Computed properties of HfReS2Te2 (Imm2)

The starting structure is that of ReSTe (F-43m), with half of the Re replaced by Hf in one ordered arrangement.

Method
We optimised the atoms and lattice with plane-wave PBE in VASP, keeping the symmetry. For comparison we relaxed it with the machine-learned potential PET-MAD-S 1.6.

Computing times, on virtual CPUs of a shared server
Method | k-points | One run
PBE (VASP) | 6×6×6 | 2.7 min on 6 CPUs
PET-MAD-S 1.6 | n/a | under 1 s on 1 CPU
One run is the wall time to compute the 12-atom cell from scratch, at fixed geometry with those k-points, plus any analysis of its bands, orbitals and charges, which differs between methods.

The density of states is a broadened average over interpolated bands, and can be 20% or more from the value at the Fermi level itself. The formation energy's elemental references include the S8 molecule.

Structure
The crystal is orthorhombic (Imm2). Its primitive cell in extended XYZ format, in Å:
12
Lattice="3.4463 -4.0784 5.349 -3.4463 4.0784 5.349 -3.4463 -4.0784 -5.349" pbc="T T T"
S -3.446 -2.089 3.937
S -1.733 0 1.315
S -3.446 2.089 3.937
S -5.16 0 1.315
Te -1.847 -4.078 1.49
Te 0 -2.282 4.009
Te -1.599 0 6.839
Te -3.446 -1.796 -1.34
Hf 0 -1.738 1.013
Hf 0 -6.419 1.013
Re -2.157 -4.078 4.283
Re 2.157 -4.078 4.283

Properties
Formation energy (eV/atom): PBE gives −0.686, PET-MAD-S 1.6 gives −0.813
Volume per atom (Å³): PBE gives 25.06, PET-MAD-S 1.6 gives 24.59
Bulk modulus (GPa): PET-MAD-S 1.6 gives 46
Density of states within 0.4 eV of E_F (states/eV per atom): PBE gives 0.47

It has no band gap in PBE, and the states at the Fermi level are mainly Te p and Re d.

Stability
At 0 K, PET-MAD-S 1.6 finds no imaginary vibration at the zone centre.